Relaxed structures: GeSnSSe3

In GeSnSSe3, a fraction x of the Sn atoms was replaced by Zr. Every composition used one cell of 12 atoms with 2 of these sites, and the atoms and the lattice relaxed.

GeSnSSe3 (P1), relaxed in r2SCAN+rVV10 (VASP):
12
Lattice="3.1184 1.8375 -6.1396 -3.2472 -1.8389 -6.1869 -6.3655 3.6761 -0.0464" pbc="T T T"
Se -4.411 -0.001 -7.786
Se -4.411 3.676 -7.786
S -7.4 1.837 -7.616
S -1.035 1.837 -7.569
Ge -0.077 -0.001 -6.166
Sn -3.23 1.837 -6.231
Ge -0.077 3.675 -6.166
Se -5.437 1.837 -4.694
Se -2.111 -0.001 -4.649
Se 0.929 1.837 -4.647
Se -2.111 3.675 -4.648
Sn -6.348 3.676 -0.091

GeSnSSe3 (P1), relaxed in rev-vdW-DF2 (VASP):
12
Lattice="3.1251 1.8549 -6.0029 -3.2925 -1.8555 -6.0683 -6.4171 3.7096 -0.0651" pbc="T T T"
Se -4.468 0 -7.695
Se -4.467 3.71 -7.695
S -7.475 1.854 -7.53
S -1.058 1.855 -7.465
Sn -3.273 1.855 -6.118
Ge -0.097 0 -6.035
Ge -0.096 3.71 -6.035
Se -5.498 1.854 -4.555
Se -2.152 0 -4.508
Se 0.919 1.855 -4.489
Se -2.152 3.71 -4.508
Sn -6.398 3.71 -0.115

Ge2ZrSnS2Se6 (P1), relaxed in rev-vdW-DF2 (VASP):
12
Lattice="3.006 1.9757 -6.025 -3.3668 -1.7898 -6.1363 -6.3796 3.7805 -0.2195" pbc="T T T"
S -7.581 2.292 -7.933
Se -4.548 3.919 -7.853
Se -4.708 0.112 -7.756
S -1.122 1.935 -7.455
Sn -3.379 2.024 -6.252
Ge -0.286 0.059 -6.062
Ge -0.034 3.551 -5.844
Se -5.569 1.991 -4.712
Se -2.204 3.996 -4.726
Se -2.385 0.077 -4.585
Se 0.932 1.815 -4.463
Zr -6.191 3.816 -0.507

GeZrSSe3 (P1), relaxed in r2SCAN+rVV10 (VASP):
12
Lattice="3.3431 1.7857 -6.3859 -3.2471 -1.7869 -6.3143 -6.5909 3.574 0.0726" pbc="T T T"
Ge -3.476 1.785 -12.321
Se -4.204 0 -8.168
Se -4.204 3.573 -8.168
S -0.847 1.787 -7.57
S -7.437 1.787 -7.498
Zr -3.247 1.787 -6.616
Ge -0.229 -0.001 -6.007
Se 1.197 1.785 -4.896
Se -5.393 1.786 -4.824
Se -2.269 0 -4.734
Se -2.269 3.573 -4.733
Zr 0 0 -0.303

GeZrSSe3 (P1), relaxed in rev-vdW-DF2 (VASP):
12
Lattice="3.3122 1.7834 -6.2646 -3.2815 -1.7783 -6.2263 -6.5927 3.5596 0.0357" pbc="T T T"
Ge -3.486 1.785 -12.162
Se -4.332 0.002 -8.061
Se -4.332 3.563 -8.063
S -7.495 1.781 -7.467
S -0.902 1.782 -7.504
Zr -3.274 1.781 -6.533
Ge -0.205 0.003 -5.934
Se -5.369 1.783 -4.706
Se 1.224 1.784 -4.743
Se -2.308 0.004 -4.643
Se -2.308 3.564 -4.645
Zr -6.586 3.558 -0.27
